SrSn2Sb2 (P-3m1)

This crystal was built from SrZn2Sb2 (P-3m1) by replacing Zn by Sn.

How was it computed?
We optimised the atoms and lattice with plane-wave PBEsol, keeping the symmetry. For comparison we relaxed it with the machine-learned potential PET-MAD-S 1.6.

Computing times, on virtual CPUs of a shared Intel Xeon (Granite Rapids) server
Method | k-points | One run
PBEsol | 9×9×5 | 17 s on 1 CPU
r2SCAN | 9×9×5 | 89 s on 1 CPU
PET-MAD-S 1.6 | n/a | under 1 s on 1 CPU
One run is the wall time to compute the 5-atom cell from scratch, at fixed geometry with those k-points, plus any analysis of its bands, orbitals and charges, which differs between methods.

The cell's proportions changed by 36% as it relaxed. A machine-learned potential finds that this structure, once disturbed, distorts and gains at least 25 meV per atom. The plasma energy is the unscreened one, from the bands' slopes on the Fermi surface, which was sampled on a fine grid of its own, and not on the k-mesh. It is not the plasmon's energy, which is shifted by transitions between bands. Among metals that have been measured, Drude fits to optical data mostly come within 10% of such values for simple and noble metals. They are up to about 40% lower for transition metals and their compounds, and lower still for strongly correlated ones. The mean over directions is a root mean square, and can be far from the value in any one direction: here the values in the basal plane and along c differ by a factor of up to 2.2. The product ρλ of resistivity and mean free path follows from the Fermi surface alone, which was sampled on a fine grid of its own, and not on the k-mesh. It assumes one mean free path λ for all electrons, and gives neither ρ nor λ by itself. The smaller it is, the less resistivity a thin film's or wire's surfaces add. As a guide to real films it is rough: among metals that have been measured, fits to resistivity against thickness match it for some, and are larger for most, at times tenfold. The mean over directions is a harmonic one, and can be far from the value in any one direction: here the values in the basal plane and along c differ by a factor of up to 3.7.

Where are the atoms?
Trigonal, P-3m1 (No. 164), with a = 5.318 Å, c = 6.617 Å
Sn 2d (2/3, 1/3, 0.306)
Sr 1a (0, 0, 0)
Sb 2d (1/3, 2/3, 0.248)

What is known of its stability?
At 0 K, PBEsol finds almost no stiffness against one strain.

What does the calculation predict?
Formation energy (eV/atom): PBEsol gives −0.316, PET-MAD-S 1.6 gives −0.340
Volume per atom (Å³): PBEsol gives 32.42, PET-MAD-S 1.6 gives 33.67
Drude plasma energy (mean over directions), in eV: PBEsol gives 3.15
Resistivity times mean free path, ρλ (mean over directions), in 10⁻¹⁶ Ω m²: PBEsol gives 23.5

It has no band gap in PBEsol, and the states at the Fermi level are mainly Sb p and Sn p.